Relaxed structures: Ga4Al2P5Sb

One point defect at a time was put into Ga4Al2P5Sb: P vacancy (site 4 of 5); Ga vacancy (site 2 of 4); Sb-on-Ga antisite (site 2 of 4). The perfect cell has 24 atoms. Its lattice was held, and the atoms relaxed.

Ga4Al2P5Sb (P1), relaxed in PBEsol (VASP):
24
Lattice="0.0056 -6.8083 3.9308 -0.0056 6.8083 3.9308 -9.6342 -3.4039 1.9654" pbc="T T T"
P -2.455 -3.372 1.965
Al -0.084 -3.247 1.966
P -5.587 -1.113 1.963
Ga -3.247 -1.115 1.966
P -5.558 -4.569 3.93
Ga -3.173 -4.554 3.93
Sb -8.82 -2.261 3.932
Ga -6.237 -2.291 3.929
Ga -0.123 -0.148 3.932
P -2.458 -0.028 3.932
P -5.564 2.24 3.93
Ga -3.178 2.254 3.93
Ga -0.129 6.66 3.932
P -8.823 -5.683 5.897
Al -6.409 -5.66 5.896
P -2.455 -3.372 5.896
Al -0.084 -3.247 5.897
P -5.587 -1.113 5.894
Ga -3.247 -1.115 5.897
P -8.829 1.125 5.897
Al -6.415 1.149 5.896
Sb -8.82 -2.261 7.863
Ga -6.237 -2.291 7.86
P -2.458 -0.028 7.863

A neutral P vacancy (site 4 of 5) in Ga4Al2P5Sb (P1), 24-atom cell, relaxed in PBEsol (VASP):
23
Lattice="0.0056 -6.8083 3.9308 -0.0056 6.8083 3.9308 -9.6342 -3.4039 1.9654" pbc="T T T"
P -5.574 -1.166 1.942
P -2.447 -3.414 1.971
Al -0.073 -3.281 1.977
Ga -3.222 -1.119 1.996
Ga -3.164 -4.636 3.917
P -5.539 2.264 3.868
P -5.551 -4.575 3.965
Sb -8.744 -2.276 3.971
Ga -0.184 -0.156 3.997
Ga -3.159 2.142 3.969
Ga -6.05 -2.197 4.076
P -2.547 -0.152 4.067
P -8.842 -5.685 5.907
Al -6.423 -5.731 5.896
P -2.493 -3.487 5.915
Al -0.114 -3.282 5.884
P -8.895 1.167 5.884
Al -6.609 1.724 5.873
Ga -3.643 -1.35 5.978
Ga -5.876 -2.13 7.582
Sb -8.58 -2.219 7.796
P -2.516 -0.109 7.808
Ga -0.14 -0.067 7.789

A neutral Ga vacancy (site 2 of 4) in Ga4Al2P5Sb (P1), 24-atom cell, relaxed in PBEsol (VASP):
23
Lattice="0.0056 -6.8083 3.9308 -0.0056 6.8083 3.9308 -9.6342 -3.4039 1.9654" pbc="T T T"
P -2.479 -3.391 1.967
Al -0.123 -3.23 1.96
P -5.578 -1.115 1.951
Ga -3.188 -1.088 1.985
P -5.552 -4.567 3.923
P -5.545 2.241 3.922
Ga -3.136 2.226 3.886
Ga -3.14 -4.554 3.983
Ga -6.158 -2.27 3.957
Sb -8.833 -2.244 3.965
Ga -0.28 -0.207 3.958
P -2.581 -0.099 4.055
P -8.83 -5.691 5.904
Al -6.393 -5.651 5.891
P -2.533 -3.292 5.912
Al -0.195 -3.202 5.905
P -5.407 -1.092 5.863
P -8.811 1.127 5.893
Al -6.361 1.124 5.884
Ga -6.104 -2.267 7.796
Sb -8.757 -2.242 7.828
Ga -0.219 -0.182 7.832
P -2.524 -0.067 7.809

A neutral Sb-on-Ga antisite (site 2 of 4) in Ga4Al2P5Sb (P1), 24-atom cell, relaxed in PBEsol (VASP):
24
Lattice="0.0056 -6.8083 3.9308 -0.0056 6.8083 3.9308 -9.6342 -3.4039 1.9654" pbc="T T T"
Ga -0.052 -0.123 0.08
Ga -3.347 -1.264 1.93
P -5.651 -1.154 1.938
Al -0.109 -3.266 1.956
P -2.411 0.071 3.581
Ga -0.112 -0.16 3.843
P -5.564 -4.603 3.937
Ga -6.163 -2.315 3.936
P -5.595 2.194 3.925
Ga -3.222 2.252 3.887
Ga -3.2 -4.535 3.958
Sb -8.716 -2.191 3.955
P -2.337 -6.68 4.32
P -8.846 -5.7 5.877
Al -6.434 -5.69 5.888
P -2.449 -3.41 5.899
Al -0.088 -3.224 5.9
P -5.635 -1.13 5.926
Sb -3.077 -0.876 5.932
P -8.842 1.127 5.912
Al -6.434 1.134 5.904
P -2.483 3.352 5.882
Sb -8.9 -2.3 7.837
Ga -6.306 -2.354 7.857
